Computed properties of Eu3CdO4 (Pm-3m)

Eu3CdO4 was derived from EuO (Fm-3m) by replacing 25% of the Eu by Ba in an ordered pattern, then replacing Ba by Cd.

The geometry is from PBE (our DFT code, 420 eV cutoff) under symmetry constraints. Single-point runs followed with PBEsol+U (VASP; U = 6 eV on Eu f). Values from the machine-learned potential MACE-MPA-0 follow a separate relaxation.

Computing times, on virtual CPUs of a shared Intel Xeon (Granite Rapids) server
Method | k-points | One run
PBE (our DFT code) | 8×8×8 | 85 s on 1 CPU
PBEsol+U (VASP) | 8×8×8 | not given
r2SCAN (our DFT code) | 8×8×8 | 76 s on 4 CPUs
HSE06 (our DFT code) | 4×4×4 | 3 min on 2 CPUs
MACE-MPA-0 | n/a | under 1 s on 1 CPU
One run is the wall time to compute the 8-atom cell from scratch, at fixed geometry with those k-points, plus any analysis of its bands, orbitals and charges, which differs between methods.

The density of states is a broadened average over interpolated bands, and can be 20% or more from the value at the Fermi level itself. PBE: Without U the 4f levels lie too near the Fermi level. PBEsol+U: An open 4f shell can settle in one of several states. Bulk Eu3CdO4 was computed with parallel spins. At its relaxed geometry under PBE, the lower of two antiparallel starts ends about 55 meV per magnetic atom higher, and no other order was tried.

Property | PBE | PBEsol+U | MACE-MPA-0
Formation energy (eV/atom) | −2.359 | n/a | n/a
Spin moment per atom (μB) | 2.57 | 2.60 | n/a
Volume per atom (Å³) | 16.00 | n/a | 15.79
Bulk modulus (GPa) | 95 | n/a | 96
Density of states at E_F (states/eV per atom) | 0.96 | 0.35 | n/a
Shear modulus (GPa) | 49 | n/a | 56

It has no band gap in PBE, and the states at the Fermi level are mainly Eu f.

At 0 K, MACE-MPA-0 finds no imaginary vibration in a supercell of 64 atoms.

data_Eu3CdO4
_symmetry_space_group_name_H-M 'Pm-3m'
_symmetry_Int_Tables_number 221
_cell_length_a 5.04
_cell_length_b 5.04
_cell_length_c 5.04
_cell_angle_alpha 90
_cell_angle_beta 90
_cell_angle_gamma 90
loop_
_atom_site_label
_atom_site_fract_x
_atom_site_fract_y
_atom_site_fract_z
O1 0.5 0.5 0.5
O2 0 0 0.5
Cd1 0 0 0
Eu1 0 0.5 0.5